Sc3GaSb4Se4Te8 (Pm)

This crystal was modelled from InSbSeTe2 (R3m; itself made from Sb2Te3 by substitution) by replacing 25% of the In by Ga in an ordered pattern, then replacing In by Sc.

The geometry is from rev-vdW-DF2 (VASP, 450 eV cutoff) under symmetry constraints. Values from the machine-learned potential PET-OMAD-S+D3(BJ) and vdW-DF2 (VASP) follow a separate relaxation.

Computing times, on virtual CPUs of a shared Intel Xeon server
Method | k-points | One run
rev-vdW-DF2 (VASP) | 5×3×1 | 7.3 min on 2 CPUs
vdW-DF2 (VASP) | 5×3×1 | 5.7 min on 2 CPUs
r2SCAN0 (VASP) | 3×2×1 | 7.2 min on 12 CPUs
HSE06+D3(BJ) (VASP) | 4×2×1 | 13 min on 16 CPUs
PET-OMAD-S+D3(BJ) | n/a | under 1 s on 1 CPU
One run is the wall time to compute the 20-atom cell from scratch, at fixed geometry with those k-points, plus any analysis of its bands, orbitals and charges, which differs between methods. Semilocal runs correct the energies, forces and stresses of HSE06+D3(BJ) (VASP) for a coarse k-mesh, and a single run's time leaves them out.

vdW-DF2 is the second nonlocal van der Waals functional, made for molecules. A review of the runs doubts the volume per atom from vdW-DF2 (VASP), as this method may have relaxed the cell to another structure than the given one.

The crystal is monoclinic (Pm). Its primitive cell in fractional coordinates:
a, b, c = 4.108, 7.145, 19.995 Å; α, β, γ = 98.15°, 90°, 90°
Se 0 0.8913 0.6863
Se 0.5 0.3845 0.6803
Se 0 0.9926 0.9861
Se 0.5 0.4925 0.9855
Ga 0 0.8373 0.3881
Sc 0.5 0.2982 0.4146
Sc 0 0.2953 0.9071
Sc 0.5 0.7935 0.9069
Sb 0 0.7006 0.0862
Sb 0.5 0.2001 0.088
Sb 0 0.1991 0.6
Sb 0.5 0.7004 0.6139
Te 0.5 0.0959 0.8267
Te 0 0.5957 0.8259
Te 0 0.1356 0.3219
Te 0.5 0.613 0.3343
Te 0.5 0.9004 0.1754
Te 0 0.4048 0.1767
Te 0.5 0.9795 0.4933
Te 0 0.4895 0.503

Ga has 5 Te at 2.66 to 3.01 Å; Sb has 3 Se at 2.76 to 3.13 and 3 Te at 2.95 to 3.34 Å.

At 0 K, PET-OMAD-S+D3(BJ) finds no imaginary vibration in a supercell of 80 atoms.

Formation energy (eV/atom): rev-vdW-DF2 gives −0.604, PET-OMAD-S+D3(BJ) gives −0.585, vdW-DF2 gives −0.600
Volume per atom (Å³): rev-vdW-DF2 gives 29.05, PET-OMAD-S+D3(BJ) gives 26.23, vdW-DF2 gives 33.87
Bulk modulus (GPa): PET-OMAD-S+D3(BJ) gives 47

It has no band gap in rev-vdW-DF2. It has none in HSE06+D3(BJ) either.